Crystal record: Ga2Al3N5 (Imm2)

Ga2Al3N5 was modelled from Ga2Al3As5 (Imm2; itself made from AlAs by substitution) by replacing As by N.

The geometry is from r2SCAN (VASP, 520 eV cutoff) under symmetry constraints. Single-point runs followed with the hybrid HSE06 (VASP). Values from PBEsol (VASP) follow a separate relaxation.

Computing times, on virtual CPUs of a shared Intel Xeon server
Method | k-points | One run
r2SCAN (VASP) | 7×7×7 | 4.7 min on 1 CPU
PBEsol (VASP) | 7×7×7 | 2.8 min on 1 CPU
r2SCAN+rVV10 (VASP) | 7×7×7 | 6.2 min on 1 CPU
v2-sregTM (VASP) | 7×7×7 | 2.9 min on 1 CPU
DD-r2SCANH (VASP) | 4×4×4 | 8.7 min on 8 CPUs
HSE06 (VASP) | 4×4×4 | 5 min on 12 CPUs
One run is the wall time to compute the 10-atom cell from scratch, at fixed geometry with those k-points, plus any analysis of its bands, orbitals and charges, which differs between methods. One run of DD-r2SCANH (VASP) leaves out the run for its permittivity.

The thermal expansion is from quasi-harmonic theory to first order, for the perfect crystal. Against 74 measured crystals, r2SCAN's mean coefficient was typically 10% off, and one time in ten 30% or more. PBEsol's was no worse, at 9% and 21%. The phonons were computed in supercells, with k-meshes of their own.

The crystal is orthorhombic (Imm2). Its primitive cell in extended XYZ format, in Å:
10
Lattice="-3.1261 0 0 0 0 -4.4217 1.5631 -7.8203 -2.2108" pbc="T T T"
Al -1.563 -6.29 -2.212
Al -1.563 0 -2.211
Al 0 -1.531 -4.423
Ga 0 -4.712 -4.419
Ga -1.563 -3.108 -2.208
N -1.563 -4.739 -5.57
N 0 -6.308 -3.283
N 0 0 -3.298
N -1.563 -1.512 -1.072
N 0 -3.081 -3.36

At 0 K, r2SCAN finds no imaginary vibration at the zone centre.

Property | Method and value
Band gap (eV) | r2SCAN gives 3.38, HSE06 gives 4.19, PBEsol gives 2.81
Formation energy (eV/atom) | r2SCAN gives −1.268, PBEsol gives −1.145
Volume per atom (Å³) | r2SCAN gives 10.81, PBEsol gives 10.83
Mean linear thermal expansion coefficient at 300 K (10⁻⁶/K) | r2SCAN gives 3.05, PBEsol gives 3.24

In r2SCAN the gap is nearly direct; the valence edge is mainly N p; the conduction edge is mainly N s and Ga s.